Relaxed structures: Ga2Al2Sb3As

Biaxial strain was applied to Ga2Al2Sb3As in the (11-20) plane. Positive strain is tensile. The atoms and the rest of the lattice relaxed, so that the only stress is the imposed one.

Ga2Al2Sb3As (R3m), -0.5% biaxial strain in the (11-20) plane, relaxed in PBE (VASP):
{"group": "Cm", "cell": {"a": 7.471, "b": 4.348, "c": 14.155, "beta": 100.13}, "sites": [["Al", "2a", 0.0004, 0, 0.0026], ["Al", "2a", 0.496, 0, 0.4885], ["As", "2a", 0.3133, 0.5, 0.4393], ["Ga", "2a", 0.2484, 0, 0.7459], ["Ga", "2a", 0.253, 0.5, 0.2604], ["Sb", "2a", 0.0608, 0.5, 0.6809], ["Sb", "2a", 0.0652, 0, 0.1948], ["Sb", "2a", 0.3129, 0, 0.9376]]}

Ga2Al2Sb3As (R3m), +0.5% biaxial strain in the (11-20) plane, relaxed in PBE (VASP):
{"group": "Cm", "cell": {"a": 7.546, "b": 4.323, "c": 14.297, "beta": 100.13}, "sites": [["Al", "2a", 0.0035, 0.5, 0.5111], ["Al", "2a", 0.4986, 0.5, 0.9971], ["As", "2a", 0.1873, 0, 0.5613], ["Ga", "2a", 0.2464, 0, 0.7395], ["Ga", "2a", 0.2507, 0.5, 0.2537], ["Sb", "2a", 0.1879, 0.5, 0.0626], ["Sb", "2a", 0.4357, 0.5, 0.8055], ["Sb", "2a", 0.4399, 0, 0.3192]]}

Ga2Al2Sb3As (R3m), +1% biaxial strain in the (11-20) plane, relaxed in PBE (VASP):
{"group": "Cm", "cell": {"a": 7.583, "b": 4.311, "c": 14.368, "beta": 100.13}, "sites": [["Al", "2a", 0.0034, 0.5, 0.511], ["Al", "2a", 0.498, 0.5, 0.9969], ["As", "2a", 0.1875, 0, 0.5616], ["Ga", "2a", 0.2461, 0, 0.7393], ["Ga", "2a", 0.2504, 0.5, 0.2536], ["Sb", "2a", 0.1882, 0.5, 0.0627], ["Sb", "2a", 0.4361, 0.5, 0.8056], ["Sb", "2a", 0.4403, 0, 0.3193]]}

Ga2Al2Sb3As (R3m), +1% biaxial strain in the (11-20) plane, other dimensions held, relaxed in PBE (VASP):
{"group": "Cm", "cell": {"a": 7.583, "b": 4.335, "c": 14.368, "beta": 100.13}, "sites": [["Al", "2a", 0.0035, 0.5, 0.511], ["Al", "2a", 0.4984, 0.5, 0.997], ["As", "2a", 0.1874, 0, 0.5615], ["Ga", "2a", 0.2463, 0, 0.7395], ["Ga", "2a", 0.2507, 0.5, 0.2537], ["Sb", "2a", 0.1879, 0.5, 0.0626], ["Sb", "2a", 0.4359, 0.5, 0.8055], ["Sb", "2a", 0.44, 0, 0.3192]]}
